Relaxed structures: Ti3Nb2Cr2

In Ti3Nb2Cr2, a fraction x of the Ti atoms was replaced by V. Every composition used one cell of 7 atoms with 3 of these sites, and the atoms and the lattice relaxed.

Ti2VNb2Cr2 (C2/m), relaxed in PBEsol:
{"group": "C2/m", "cell": {"a": 9.574, "b": 3.057, "c": 7.063, "beta": 98.53}, "sites": [["Cr", "4i", 0.2112, 0.5, 0.119], ["Nb", "4i", 0.145, 0, 0.4085], ["Ti", "4i", 0.0799, 0.5, 0.7307], ["V", "2a", 0, 0, 0]]}

Ti2VNb2Cr2 (C2/m), relaxed in HSE06:
{"group": "C2/m", "cell": {"a": 9.675, "b": 3.029, "c": 7.229, "beta": 98.95}, "sites": [["Cr", "4i", 0.204, 0.5, 0.1189], ["Nb", "4i", 0.1385, 0, 0.4029], ["Ti", "4i", 0.0978, 0.5, 0.732], ["V", "2a", 0, 0, 0]]}

TiV2Nb2Cr2 (C2/m), relaxed in PBEsol:
{"group": "C2/m", "cell": {"a": 9.635, "b": 3.014, "c": 6.971, "beta": 101.03}, "sites": [["Cr", "4i", 0.2249, 0.5, 0.1303], ["Nb", "4i", 0.1384, 0, 0.4141], ["Ti", "2a", 0, 0, 0], ["V", "4i", 0.0849, 0.5, 0.724]]}

TiV2Nb2Cr2 (C2/m), relaxed in HSE06:
{"group": "C2/m", "cell": {"a": 9.716, "b": 2.981, "c": 7.121, "beta": 101.81}, "sites": [["Cr", "4i", 0.2235, 0.5, 0.1297], ["Nb", "4i", 0.1363, 0, 0.4102], ["Ti", "2a", 0, 0, 0], ["V", "4i", 0.0917, 0.5, 0.7255]]}

V3Nb2Cr2 (C2/m), relaxed in PBEsol:
{"group": "C2/m", "cell": {"a": 9.427, "b": 3.002, "c": 6.865, "beta": 98.53}, "sites": [["Cr", "4i", 0.2189, 0.5, 0.1272], ["Nb", "4i", 0.1397, 0, 0.4164], ["V", "2a", 0, 0, 0], ["V", "4i", 0.0773, 0.5, 0.7338]]}

V3Nb2Cr2 (C2/m), relaxed in HSE06:
{"group": "C2/m", "cell": {"a": 9.285, "b": 2.982, "c": 7.156, "beta": 101.45}, "sites": [["Cr", "4i", 0.2159, 0.5, 0.1266], ["Nb", "4i", 0.138, 0, 0.4142], ["V", "2a", 0, 0, 0], ["V", "4i", 0.0847, 0.5, 0.7365]]}
